Relaxed structures: C3H3BrN2O3

In C3H3BrN2O3, every Br atom was replaced by Cl or I. Each began in the structure of C3H3BrN2O3, and the atoms and the lattice relaxed within its symmetry.

C3H3ClN2O3 (P21/m), relaxed in rVV10:
{"group": "P2_1/m", "cell": {"a": 6.646, "b": 6.063, "c": 6.93, "beta": 105.89}, "sites": [["C", "2e", 0.0354, 0.25, 0.2124], ["C", "2e", 0.2795, 0.75, 0.0441], ["C", "2e", 0.4139, 0.75, 0.2445], ["Cl", "2e", 0.3525, 0.75, 0.4665], ["H", "2e", 0.2016, 0.25, 0.2207], ["H", "4f", 0.0074, 0.6011, 0.7182], ["N", "2e", 0.3852, 0.75, 0.9085], ["N", "2e", 0.3884, 0.25, 0.765], ["O", "2e", 0.0723, 0.75, 0.003], ["O", "2e", 0.2147, 0.25, 0.6447], ["O", "2e", 0.4031, 0.25, 0.9873]]}

C3H3ClN2O3 (P21/m), relaxed in r2SCAN+rVV10:
{"group": "P2_1/m", "cell": {"a": 6.594, "b": 5.994, "c": 6.888, "beta": 105.95}, "sites": [["C", "2e", 0.0394, 0.25, 0.2132], ["C", "2e", 0.2715, 0.75, 0.0451], ["C", "2e", 0.4061, 0.75, 0.2452], ["Cl", "2e", 0.3495, 0.75, 0.4683], ["H", "2e", 0.2069, 0.25, 0.2254], ["H", "4f", 0.005, 0.6005, 0.7181], ["N", "2e", 0.3792, 0.75, 0.9112], ["N", "2e", 0.3969, 0.25, 0.7681], ["O", "2e", 0.0649, 0.75, 0.0017], ["O", "2e", 0.2233, 0.25, 0.6481], ["O", "2e", 0.4104, 0.25, 0.9811]]}

C3H3IN2O3 (P21/m), relaxed in rVV10:
{"group": "P2_1/m", "cell": {"a": 6.923, "b": 6.421, "c": 7.195, "beta": 106.98}, "sites": [["C", "2e", 0.0617, 0.25, 0.2012], ["C", "2e", 0.2535, 0.75, 0.0376], ["C", "2e", 0.3912, 0.75, 0.2299], ["H", "2e", 0.2196, 0.25, 0.2025], ["H", "4f", 0.0261, 0.1095, 0.2717], ["I", "2e", 0.3307, 0.75, 0.4977], ["N", "2e", 0.3456, 0.75, 0.9011], ["N", "2e", 0.4218, 0.25, 0.7849], ["O", "2e", 0.0541, 0.75, 0.0046], ["O", "2e", 0.2495, 0.25, 0.6758], ["O", "2e", 0.4483, 0.25, 0.0078]]}

C3H3IN2O3 (P21/m), relaxed in r2SCAN+rVV10:
{"group": "P2_1/m", "cell": {"a": 6.897, "b": 6.383, "c": 7.161, "beta": 107.16}, "sites": [["C", "2e", 0.0549, 0.25, 0.2007], ["C", "2e", 0.2543, 0.75, 0.042], ["C", "2e", 0.391, 0.75, 0.2344], ["H", "2e", 0.214, 0.25, 0.2068], ["H", "4f", 0.0173, 0.1096, 0.2697], ["I", "2e", 0.3339, 0.75, 0.5002], ["N", "2e", 0.3489, 0.75, 0.9081], ["N", "2e", 0.4231, 0.25, 0.7839], ["O", "2e", 0.056, 0.75, 0.0053], ["O", "2e", 0.2518, 0.25, 0.6742], ["O", "2e", 0.4466, 0.25, 0.995]]}
